Relaxed structures: Li4Ca2MgSi2N6

The amount of As in Li4Ca2MgSi2N6 was varied, by putting it in place of one N atom (7-fold site) in cells of 45 and 15 atoms. In each cell the atoms and the lattice relaxed.

Li4Ca2MgSi2N6 (C2/m), relaxed in SCAN+rVV10 (VASP):
{"group": "C2/m", "cell": {"a": 5.851, "b": 9.744, "c": 5.593, "beta": 94.88}, "sites": [["Ca", "4g", 0, 0.3227, 0], ["Li", "8j", 0.1602, 0.1713, 0.6231], ["Mg", "2a", 0, 0, 0], ["N", "4i", 0.1227, 0.5, 0.3131], ["N", "8j", 0.1765, 0.1443, 0.2521], ["Si", "4i", 0.1791, 0.5, 0.633]]}

As substituting for N (7-fold site) in Li4Ca2MgSi2N6 (C2/m), 5.56% As, relaxed in PBEsol (our DFT code):
45
Lattice="2.5293 -5.0255 5.6812 2.4723 4.9443 5.6354 -6.4449 0.0108 5.6462" pbc="T T T"
Li -0.692 -0.689 1.77
Li 0.417 -2.033 3.371
Si -2.302 -0.042 3.67
Li 0.617 1.541 3.755
N -4.169 -0.042 3.945
N -1.46 -1.425 4.328
N -1.537 1.401 4.334
Ca 2.321 -1.656 5.523
Ca -0.417 -3.284 5.748
Mg -0.734 -0.072 5.844
Ca 2.489 1.718 5.768
Ca -0.443 3.153 5.776
N 0.39 1.322 7.044
N 0.359 -1.498 7.155
N -2.74 -0.114 7.434
N 2.932 -0.061 7.471
Li -1.562 -1.764 7.797
Si -4.502 -0.278 7.8
Si 1.162 -0.072 7.757
Li -1.57 1.602 7.769
Li 1.064 -3.231 7.989
Li 0.312 1.893 9.026
Li -2.767 -3.115 9.129
Li -2.814 3.003 9.063
Li 0.174 -1.721 9.283
Si 3.134 -0.074 9.263
Si -2.573 -0.034 9.263
N -4.348 -0.035 9.546
N 1.344 -0.043 9.602
N 3.978 1.364 9.781
N -1.805 -1.459 9.898
N 3.998 -1.489 9.921
N -1.817 1.402 9.859
Mg -0.687 -0.028 11.123
Ca -0.907 -3.186 11.327
Ca -0.952 3.043 11.307
As -3.217 -3.565 12.742
N 0.001 -1.513 12.744
N -0.019 1.329 12.741
N -2.839 3.3 12.765
N 2.492 -0.053 13.209
Li -2.077 -1.472 13.38
Si 0.723 -0.089 13.445
Li -2.085 1.474 13.395
Mg -1.095 -0.062 16.319

As substituting for N (7-fold site) in Li4Ca2MgSi2N6 (C2/m), 5.56% As, relaxed in r2SCAN (our DFT code):
45
Lattice="2.5236 -5.0491 5.6931 2.469 4.9628 5.6421 -6.4682 0.0064 5.6708" pbc="T T T"
Li -0.69 -0.678 1.777
Li 0.422 -2.04 3.382
Si -2.315 -0.044 3.683
Li 0.616 1.552 3.751
N -4.187 -0.042 3.951
N -1.479 -1.423 4.339
N -1.55 1.392 4.343
Ca 2.32 -1.667 5.538
Ca -0.427 -3.302 5.767
Ca 2.486 1.726 5.778
Ca -0.451 3.161 5.794
Mg -0.74 -0.076 5.853
N 0.377 1.308 7.064
N 0.346 -1.499 7.177
N -2.768 -0.121 7.468
N 2.917 -0.071 7.492
Li -1.578 -1.763 7.821
Si -4.523 -0.291 7.834
Si 1.149 -0.079 7.773
Li -1.58 1.584 7.802
Li 1.055 -3.248 8.015
Li 0.318 1.9 9.036
Li -2.776 -3.129 9.143
Li -2.819 3.016 9.079
Li 0.158 -1.725 9.302
Si 3.12 -0.077 9.276
Si -2.603 -0.041 9.292
N -4.375 -0.048 9.573
N 1.334 -0.049 9.612
N 3.962 1.357 9.788
N -1.829 -1.458 9.921
N 3.985 -1.484 9.935
N -1.852 1.39 9.886
Mg -0.715 -0.034 11.152
Ca -0.975 3.046 11.335
Ca -0.925 -3.201 11.359
As -3.244 -3.609 12.775
N -0.019 -1.512 12.779
N -0.037 1.316 12.772
N -2.86 3.309 12.818
N 2.47 -0.062 13.247
Li -2.118 -1.495 13.429
Li -2.116 1.47 13.439
Si 0.704 -0.095 13.474
Mg -1.133 -0.056 16.335

As substituting for N (7-fold site) in Li4Ca2MgSi2N6 (C2/m), 16.7% As, relaxed in HSE06 (our DFT code):
15
Lattice="-0.3872 -0.2049 5.9654 3.1643 -5.3384 0.2472 2.9502 5.2075 -0.1265" pbc="T T T"
Ca 3.41 1.483 0.476
As 0.754 1.336 1.369
N 1.065 -1.918 1.861
Li 5.185 -1.456 2.124
N 3.516 -0.286 2.098
Si 1.801 -0.507 2.388
Li 1.978 -3.431 2.807
Li 1.347 1.916 3.683
Li 3.465 3.058 3.718
Si 3.731 -0.187 3.856
N 1.897 -0.285 4.188
N 4.652 -1.528 4.492
N 4.421 1.294 4.488
Mg -0.148 0.032 5.088
Ca 2.631 -2.076 5.931

As substituting for N (7-fold site) in Li4Ca2MgSi2N6 (C2/m), 16.7% As, relaxed in PBEsol (our DFT code):
15
Lattice="-0.3927 -0.1894 5.9469 3.1825 -5.299 0.2323 2.9362 5.1508 -0.1182" pbc="T T T"
Ca 3.366 1.487 0.42
As 0.767 1.375 1.386
N 1.089 -1.891 1.81
Li 5.206 -1.431 2.075
N 3.55 -0.237 2.093
Si 1.821 -0.474 2.372
Li 1.931 -3.486 2.729
Li 1.251 1.885 3.705
Li 3.458 3.007 3.688
Si 3.751 -0.195 3.865
N 1.908 -0.279 4.193
N 4.662 -1.548 4.501
N 4.456 1.288 4.493
Mg -0.143 0.008 5.14
Ca 2.616 -2.062 5.904

As substituting for N (7-fold site) in Li4Ca2MgSi2N6 (C2/m), 16.7% As, relaxed in r2SCAN (our DFT code):
15
Lattice="-0.3932 -0.2046 5.9783 3.1794 -5.3328 0.2454 2.9415 5.1883 -0.1306" pbc="T T T"
Ca 3.386 1.483 0.443
As 0.755 1.338 1.375
N 1.083 -1.915 1.857
Li 5.208 -1.441 2.107
N 3.533 -0.265 2.113
Si 1.813 -0.499 2.395
Li 1.943 -3.495 2.772
Li 1.286 1.917 3.685
Li 3.475 3.033 3.715
Si 3.739 -0.198 3.878
N 1.9 -0.286 4.205
N 4.656 -1.542 4.514
N 4.442 1.283 4.5
Mg -0.146 0.024 5.119
Ca 2.625 -2.083 5.952
